K2Au2I3Cl (Cm)

This crystal was modelled from KAuCl2 (R-3m) by replacing 75% of the Cl by I in an ordered pattern.

Structure relaxed by PBEsol in a DFT program. Also run on that structure: the hybrid HSE06.

Computing times, on virtual CPUs of a shared AMD EPYC server
Method | k-points | One run
PBEsol | 6×6×3 | 1.7 min on 1 CPU
HSE06 | 3×3×2 | 57 s on 2 CPUs
One run is the wall time to compute the 8-atom cell from scratch, at fixed geometry with those k-points, plus any analysis of its bands, orbitals and charges, which differs between methods. Semilocal runs correct the energies, forces and stresses of HSE06 for a coarse k-mesh, and a single run's time leaves them out.

Spin-orbit coupling is left out of the properties listed below, though the crystal holds I. The formation energy's elemental references include the I2 molecule. The HSE06 k-mesh is coarse, which can put its gap about 0.05 eV off.

Band gap (eV): PBEsol gives 2.86, HSE06 gives 4.02
Formation energy (eV/atom): PBEsol gives −0.873
Volume per atom (Å³): PBEsol gives 49.21
Harmonic-mean electron mass (m_e): PBEsol gives 0.541, HSE06 gives 0.530
Harmonic-mean hole mass (m_e): PBEsol gives 1.42, HSE06 gives 1.38
Long-wavelength refractive index: PBEsol gives 1.66

In PBEsol the gap is indirect; the valence edge is mainly I p and Au d. r2SCAN in a DFT program has no result, as its relaxation didn't settle in 14 steps. The machine-learned potential PET-OMAD-S has no result, as it relaxes the crystal to another structure.

At 0 K, PBEsol finds almost no stiffness against one strain. Its PBEsol energy of mixing from KAuCl2 and KAuI2 in the R-3m structure is +6 meV/atom.

The crystal is monoclinic (Cm). Its primitive cell in extended XYZ format, in Å:
8
Lattice="-2.7392 4.7445 0 2.6625 -1.6258 -7.7258 -8.0443 -4.6444 -0.0652" pbc="T T T"
I -2.8 1.547 -6.549
I -5.434 -3.137 -6.093
I -2.623 1.648 -1.486
Cl -5.388 -3.111 -1.293
K -7.907 -4.565 -0.096
K -5.536 -0.033 -0.361
Au -2.698 1.605 -4.019
Au -5.414 -3.126 -3.574